Crystal record: Pb2CuReO6 (Fm-3m)

This crystal was built from Sr2MnReO6 (Fm-3m) by replacing Mn by Cr, then replacing Sr by Pb, then replacing Cr by Cu.

Method
The geometry is from PBEsol (GPAW, 800 eV cutoff) under symmetry constraints. Values from the machine-learned potential PET-OMat-S follow a separate relaxation.

Computing times, on virtual CPUs of a shared Intel Xeon server
Method | k-points | One run
PBEsol (GPAW) | 8×8×8 | 3.4 min on 8 CPUs
r2SCAN (VASP) | 8×8×8 | not given
PET-OMat-S | n/a | under 1 s on 1 CPU
One run is the wall time to compute the 10-atom cell from scratch, at fixed geometry with those k-points, plus any analysis of its bands, orbitals and charges, which differs between methods.

A machine-learned potential finds that this structure, once disturbed, distorts and gains at least 86 meV per atom. PBEsol often misses the gap of magnetic compounds like this one. The density of states is a broadened average over interpolated bands, and can be 20% or more from the value at the Fermi level itself. The spins were started parallel, and another order may lie lower.

Structure
The crystal is cubic (Fm-3m). Its primitive cell in fractional coordinates:
a, b, c = 5.632, 5.632, 5.632 Å; α, β, γ = 60°, 60°, 60°
O 0.7629 0.2371 0.2371
O 0.2371 0.7629 0.7629
O 0.2371 0.7629 0.2371
O 0.7629 0.2371 0.7629
O 0.2371 0.2371 0.7629
O 0.7629 0.7629 0.2371
Cu 0.5 0.5 0.5
Pb 0.25 0.25 0.25
Pb 0.75 0.75 0.75
Re 0 0 0

Stability
At 0 K, PET-OMat-S finds it unstable against strain.

Properties
Method | Formation energy (eV/atom) | Spin moment per atom (μB) | Volume per atom (Å³) | Density of states at E_F (states/eV per atom)
PBEsol | −1.175 | 0.04 | 12.63 | 0.51
PET-OMat-S | n/a | n/a | 13.21 | n/a

It has no band gap in PBEsol, and the states at the Fermi level are mainly Cu d and Re d.